Orthorhombic CsFeZrO4 from first principles

The starting structure is that of CsAlTiO4 (Imm2), with Al replaced by Fe, and Ti replaced by Zr.

VASP relaxed the atoms and the lattice in PBE+U, with PBE PAW potentials (O, Fe_pv, Zr_sv, Cs_sv), a 520 eV cutoff, Gaussian smearing of 0.05 eV, U = 5.3 eV on Fe d and 4×4×4 k-points along the computed cell's own vectors. r2SCAN was run once at that geometry, with no U, from the same starting spins. The spins are collinear and spin–orbit coupling is left out, so no moment has an orbital part. An atom's moment is the part within a sphere round it, so the atoms' moments needn't add up to the cell's. In a test, such moments on V to Ni lay typically 0.2 to 0.4 μB from measured ordered moments. In a test, a search of spin orders like the one below ended with antiparallel spins for three in four known antiferromagnets, and with parallel ones for seven in eight ferromagnets.

Computing times, on virtual CPUs of a shared Intel Xeon server
Method | k-points | Work | Runs | Total CPU time
PBE+U (VASP) | 4×4×4 | 1 cell of 14 atoms, relaxed | 11 | 3.4 h
r2SCAN (VASP) | 4×4×4 | 1 cell of 14 atoms, fixed geometry | 1 | 57 min
A total includes any relaxation, mostly from another method's geometry, and further runs for band edges, spin states, other properties or references, whose cells and meshes can differ.

The PBE+U formation energy is against the pure elements, each relaxed by the same method but with no U on Fe. It includes the fitted corrections of Wang et al. (2021) that the Materials Project uses: −0.687 eV for each O and −2.256 eV for each Fe. In a test on known compounds, such values lay typically 0.05 eV per atom from measured enthalpies, and over 0.18 in one case of ten. It doesn't show whether the crystal is stable against other compounds.

Net spin moment of the 14-atom cell: PBE+U gives 0.00 μB, r2SCAN gives 0.00 μB
Formation energy: PBE+U gives −2.629 eV/atom
Volume: PBE+U gives 22.25 Å³ per atom

In PBE+U the state given has antiparallel spins that cancel, and a gap at the computed k-points. Its spins started with sizes of 5 μB on Fe. The crystal was first relaxed from a start with parallel spins, and two other patterns of signs were then tried at that geometry. The lower lay 101 meV per atom of Fe below the first state, so it was relaxed in its turn and is the one given. The first had parallel spins, with a net moment of 10.00 μB for this cell. An order that wasn't tried may lie lower. The relaxation kept the symmetry of the atoms and their starting spins. Any distortions of under 0.02 Å were then averaged out.

The crystal is orthorhombic (Imm2). Its 14-atom cell in POSCAR format:
CsFeZrO4
1.0
-3.0975 4.7227 5.3238
3.0975 -4.7227 5.3238
3.0975 4.7227 -5.3238
O Fe Zr Cs
8 2 2 2
Direct
0.0407 0.5095 0.0261
0.0407 0.0146 0.5312
0.4834 0.5095 0.4688
0.4834 0.0146 0.9739
0.808 0.5054 0.3026
0.2028 0.5054 0.6974
0.7715 0.2715 0.5
0.6394 0.6394 0
0.6447 0.3285 0.3162
0.0123 0.3285 0.6838
0.4591 0.6679 0.7912
0.8767 0.6679 0.2088
0.4453 0.9453 0.5
0.092 0.092 0

Spin moments in μB, in the same order of atoms:
PBE+U: −0.10 −0.10 0.10 0.10 0.10 −0.10 0.00 0.00 4.19 −4.19 0.01 −0.01 0.00 0.00
r2SCAN: −0.13 −0.13 0.13 0.13 0.13 −0.13 0.00 0.00 3.96 −3.96 0.01 −0.01 0.00 0.00